Relaxed structures: Rh2Co5Ni

Films of Rh2Co5Ni with (11-20) faces were cut to different thicknesses. Each has the bulk's composition, and bare surfaces. The in-plane lattice was held at the bulk's, and all atoms relaxed.

The (11-20) surface of Rh2Co5Ni (R3m), 3.8 Å film, spin-polarized, relaxed in PBEsol:
24
Lattice="16.3618 0 0 -0.3965 4.3938 0 0 0 15.5471" pbc="T T F"
Rh 14.231 0.549 6.512
Rh 4.022 1.1 6.513
Ni 10.053 1.643 6.643
Co 8.184 0.014 6.665
Co -0.136 2.202 6.661
Co 6.015 2.752 6.656
Co 11.871 3.282 6.662
Co 1.637 3.844 6.654
Co 6.177 0.537 7.774
Co 12.092 1.051 7.774
Co 1.876 1.657 7.774
Co 8.009 2.244 7.774
Rh 14.032 2.751 7.774
Rh 3.823 3.297 7.774
Ni 9.843 3.835 7.774
Co -0.366 4.385 7.774
Co 8.184 0.014 8.882
Ni 10.053 1.643 8.904
Co -0.136 2.202 8.886
Co 6.015 2.752 8.891
Co 11.871 3.282 8.885
Co 1.637 3.844 8.893
Rh 14.231 0.549 9.035
Rh 4.022 1.1 9.034

The (11-20) surface of Rh2Co5Ni (R3m), 5.1 Å film, spin-polarized, relaxed in PBEsol:
32
Lattice="16.3618 0 0 -0.3965 4.3938 0 0 0 16.8206" pbc="T T F"
Rh 4.009 1.118 6.443
Rh 14.245 0.528 6.45
Ni 10.051 1.628 6.723
Co -0.148 2.214 6.711
Co 5.981 2.805 6.717
Co 11.894 3.239 6.717
Co 1.655 3.827 6.715
Co 8.191 0.017 6.75
Co 0.031 0.018 7.729
Co 6.154 0.609 7.711
Co 12.114 1.041 7.727
Co 1.869 1.628 7.725
Rh 14.047 2.727 7.735
Rh 3.817 3.314 7.74
Ni 9.86 3.822 7.721
Co 7.985 2.222 7.758
Co 8.183 0.025 9.063
Rh 14.245 0.53 9.086
Rh 4.015 1.117 9.08
Ni 10.059 1.625 9.1
Co -0.167 2.215 9.092
Co 5.956 2.806 9.109
Co 11.916 3.238 9.094
Co 1.671 3.825 9.095
Co 0.051 0.017 10.109
Co 6.18 0.608 10.103
Co 12.092 1.042 10.104
Co 1.853 1.63 10.106
Co 7.993 2.214 10.071
Ni 9.853 3.825 10.098
Rh 14.047 2.725 10.37
Rh 3.811 3.315 10.377

The (11-20) surface of Rh2Co5Ni (R3m), 6.4 Å film, spin-polarized, relaxed in PBEsol:
40
Lattice="16.3618 0 0 -0.3965 4.3938 0 0 0 18.0942" pbc="T T F"
Rh 14.235 0.541 6.474
Rh 4.021 1.108 6.477
Co 8.197 0.009 6.743
Ni 10.044 1.636 6.723
Co -0.134 2.2 6.699
Co 6.01 2.774 6.697
Co 11.863 3.275 6.71
Co 1.64 3.84 6.697
Rh 14.041 2.741 7.692
Rh 3.823 3.304 7.692
Co 0.04 0.001 7.762
Co 6.181 0.57 7.763
Co 12.093 1.059 7.773
Co 1.863 1.649 7.767
Co 7.994 2.228 7.795
Ni 9.847 3.826 7.776
Co 8.18 0.004 9.047
Rh 14.235 0.541 9.047
Rh 4.019 1.106 9.047
Ni 10.061 1.629 9.047
Co -0.137 2.209 9.047
Co 6 2.762 9.047
Co 11.887 3.272 9.047
Co 1.632 3.847 9.047
Co 0.04 0.001 10.332
Co 6.181 0.57 10.331
Co 12.093 1.059 10.321
Co 1.863 1.649 10.327
Co 7.994 2.228 10.299
Ni 9.847 3.826 10.318
Rh 14.041 2.741 10.402
Rh 3.823 3.304 10.402
Co 8.197 0.009 11.352
Ni 10.044 1.636 11.372
Co -0.134 2.2 11.395
Co 6.01 2.774 11.397
Co 11.863 3.275 11.384
Co 1.64 3.84 11.398
Rh 14.235 0.541 11.62
Rh 4.021 1.108 11.617
